Relaxed structures from a DFT study of interstitial Cu in MoSe2 (P63/mmc)

They can include metastable forms and reference structures, such as a clean host or a free molecule. Learned potentials proposed many of the starting structures, and made any amorphous part.

A periodic cell (CuMo18Se36, net moment 1 μB), relaxed in DD-RSH-CAM:
55
Lattice="9.916 0 0 4.958 8.5875 0 0 0 13.0926" pbc="T T T"
Cu 3.296 1.889 0.473
Se 1.545 0.894 1.715
Se 5.062 0.896 1.72
Se 8.25 0.961 1.713
Se 6.629 3.843 1.679
Se 9.912 3.821 1.693
Se 3.314 3.935 1.694
Se 4.959 6.678 1.704
Se 8.263 6.672 1.69
Se 11.568 6.667 1.697
Mo 3.294 1.926 3.291
Mo 9.884 1.932 3.345
Mo 6.62 1.98 3.344
Mo 4.992 4.777 3.341
Mo 8.265 4.779 3.331
Mo 11.549 4.769 3.337
Mo 6.611 7.584 3.347
Mo 9.909 7.566 3.34
Mo 13.204 7.603 3.337
Se 1.667 0.963 4.941
Se 4.949 0.955 4.932
Se 3.314 3.806 4.946
Se 8.247 0.954 4.971
Se 6.63 3.844 4.995
Se 9.913 3.823 4.979
Se 4.954 6.675 4.979
Se 8.266 6.67 4.987
Se 11.57 6.665 4.979
Se 3.305 1.908 8.125
Se 6.625 1.911 8.119
Se 9.903 1.91 8.122
Se 4.969 4.78 8.123
Se 8.264 4.771 8.144
Se 11.557 4.779 8.12
Se 6.606 7.621 8.123
Se 9.92 7.62 8.12
Se 13.219 7.633 8.143
Mo 1.628 0.94 9.745
Mo 4.994 0.94 9.744
Mo 3.307 3.855 9.745
Mo 8.265 0.964 9.774
Mo 6.61 3.813 9.772
Mo 9.927 3.816 9.772
Mo 4.967 6.68 9.774
Mo 8.267 6.691 9.771
Mo 11.565 6.677 9.772
Se 3.308 1.908 11.282
Se 6.609 1.902 11.41
Se 9.918 1.903 11.409
Se 4.955 4.77 11.406
Se 8.264 4.77 11.407
Se 11.571 4.772 11.41
Se 6.608 7.636 11.407
Se 9.92 7.634 11.407
Se 13.218 7.631 11.409

A periodic cell (CuMo18Se36, charge -1), relaxed in DD-RSH-CAM:
55
Lattice="9.916 0 0 4.958 8.5875 0 0 0 13.0926" pbc="T T T"
Cu 14.861 8.58 0.005
Se 1.656 0.959 1.684
Se 4.964 0.969 1.676
Se 8.268 0.955 1.687
Se 3.321 3.819 1.681
Se 6.598 3.815 1.693
Se 9.915 3.821 1.68
Se 4.954 6.694 1.681
Se 8.261 6.681 1.683
Se 11.564 6.682 1.689
Mo 3.323 1.917 3.336
Mo 6.601 1.909 3.342
Mo 9.915 1.911 3.325
Mo 4.952 4.773 3.345
Mo 8.257 4.765 3.318
Mo 11.573 4.752 3.316
Mo 6.609 7.638 3.326
Mo 13.219 7.637 3.331
Mo 9.901 7.652 3.319
Se 1.657 0.963 4.963
Se 4.961 0.958 4.971
Se 8.27 0.96 4.97
Se 3.313 3.822 4.971
Se 6.607 3.82 4.967
Se 9.917 3.823 4.953
Se 4.963 6.692 4.971
Se 8.267 6.677 4.957
Se 11.556 6.674 4.951
Se 3.318 1.914 8.135
Se 6.607 1.911 8.129
Se 9.911 1.895 8.114
Se 4.957 4.764 8.132
Se 8.268 4.767 8.119
Se 11.56 4.765 8.115
Se 6.605 7.628 8.115
Se 9.912 7.629 8.115
Se 13.217 7.625 8.123
Mo 9.921 3.814 9.742
Mo 8.273 6.679 9.744
Mo 4.973 0.937 9.767
Mo 1.655 0.951 9.754
Mo 8.265 0.951 9.759
Mo 3.301 3.836 9.77
Mo 6.617 3.823 9.768
Mo 4.96 6.677 9.76
Mo 11.55 6.67 9.75
Se 3.31 1.906 11.396
Se 6.613 1.907 11.403
Se 9.921 1.891 11.406
Se 4.96 4.768 11.406
Se 8.276 4.773 11.393
Se 11.553 4.768 11.405
Se 6.606 7.635 11.399
Se 9.91 7.619 11.41
Se 13.217 7.629 11.399

A periodic cell (CuMo18Se36, atomic moments summing to 0.9 μB), relaxed in r2SCAN+rVV10:
55
Lattice="9.916 0 0 4.958 8.5875 0 0 0 13.0926" pbc="T T T"
Cu 3.334 1.877 0.483
Se 6.623 3.86 1.626
Se 8.248 6.677 1.646
Se 1.55 0.904 1.667
Se 5.087 0.889 1.694
Se 8.249 0.958 1.685
Se 9.904 3.818 1.668
Se 3.315 3.924 1.662
Se 4.962 6.678 1.673
Se 11.566 6.658 1.665
Mo 3.305 1.905 3.282
Mo 9.892 1.922 3.338
Mo 6.631 2.025 3.335
Mo 5 4.773 3.333
Mo 8.242 4.788 3.323
Mo 11.545 4.763 3.333
Mo 6.612 7.611 3.335
Mo 9.89 7.551 3.333
Mo 13.211 7.598 3.327
Se 4.971 0.951 4.936
Se 8.245 0.949 4.982
Se 1.669 0.97 4.96
Se 3.314 3.795 4.955
Se 9.904 3.819 4.991
Se 6.626 3.862 5.032
Se 4.957 6.679 4.989
Se 8.25 6.677 5.008
Se 11.571 6.66 4.996
Se 3.303 1.907 8.119
Se 6.621 1.912 8.108
Se 9.904 1.909 8.107
Se 4.965 4.778 8.108
Se 8.263 4.771 8.129
Se 11.558 4.776 8.107
Se 6.603 7.621 8.11
Se 9.919 7.622 8.107
Se 13.218 7.632 8.128
Mo 1.625 0.936 9.758
Mo 4.991 0.94 9.757
Mo 8.265 0.964 9.78
Mo 6.608 3.815 9.778
Mo 9.925 3.814 9.779
Mo 3.307 3.855 9.758
Mo 4.965 6.677 9.781
Mo 8.266 6.692 9.777
Mo 11.564 6.674 9.777
Se 3.304 1.907 11.329
Se 6.609 1.905 11.438
Se 9.916 1.904 11.438
Se 4.956 4.771 11.438
Se 8.263 4.771 11.434
Se 11.569 4.772 11.44
Se 6.607 7.634 11.439
Se 9.92 7.633 11.437
Se 13.217 7.632 11.436
